Relaxed structures: Ni3CuS8

In Ni3CuS8, one Ni atom in 6 was replaced by Zn or Pd. All runs used one cell of 24 atoms, in which the atoms and the lattice relaxed.

Ni3CuS8 (R-3), relaxed in r2SCAN:
{"group": "R-3", "cell": {"a": 8.015, "c": 9.697}, "sites": [["Cu", "3a", 0, 0, 0], ["Ni", "9e", 0, 0.5, 0], ["S", "6c", 0, 0, 0.3941], ["S", "18f", 0.0255, 0.7562, 0.8649]]}

Zn substituting for Ni in Ni3CuS8 (R-3), 1 in 6, spin-polarized, relaxed in r2SCAN:
24
Lattice="0.0031 4.6929 6.614 4.0489 2.358 -6.6203 -4.0633 2.3627 -6.6275" pbc="T T T"
S -0.013 4.638 -9.324
S -0.006 4.714 -7.251
Ni -0.007 2.36 -6.624
S -2.846 4.024 -5.379
S 1.994 2.563 -5.304
S 0.844 7.523 -5.3
S -1.206 3.018 -4.658
S 1.963 4.52 -4.674
S -0.87 6.585 -4.643
Ni -2.032 1.181 -3.314
Ni 2.024 1.179 -3.31
Cu -0.006 4.707 -3.317
S 0.859 2.829 -1.99
S -1.974 4.894 -1.96
S 1.194 6.395 -1.976
S -0.855 1.891 -1.333
S 2.834 5.389 -1.255
S -2.005 6.85 -1.33
Cu 0 0 0
Ni -2.03 3.528 -0.007
Ni 2.026 3.525 -0.003
S -0.005 4.7 0.617
S 0.002 4.776 2.69
Zn 0.002 2.346 3.307

Zn substituting for Ni in Ni3CuS8 (R-3), 1 in 6, spin-polarized, relaxed in PBEsol:
24
Lattice="-0.009 4.6067 6.4597 3.9682 2.2817 -6.4498 -3.9839 2.3011 -6.4525" pbc="T T T"
S -0.012 4.468 -9.097
S -0.001 4.583 -7.026
Ni -0.008 2.291 -6.451
S -2.785 3.96 -5.269
S 1.912 2.458 -5.158
S 0.85 7.328 -5.136
S -1.168 2.895 -4.552
S 1.912 4.441 -4.582
S -0.912 6.44 -4.52
Ni 1.984 1.141 -3.225
Ni -1.992 1.151 -3.226
Cu -0.012 4.595 -3.221
S 0.887 2.75 -1.922
S -1.936 4.748 -1.861
S 1.144 6.294 -1.89
S -0.874 1.861 -1.306
S -1.936 6.731 -1.284
S 2.76 5.23 -1.174
Cu 0 0 0
Ni 1.98 3.444 0.005
Ni -1.996 3.454 0.004
S -0.024 4.607 0.583
S -0.013 4.721 2.654
Zn -0.004 2.303 3.23
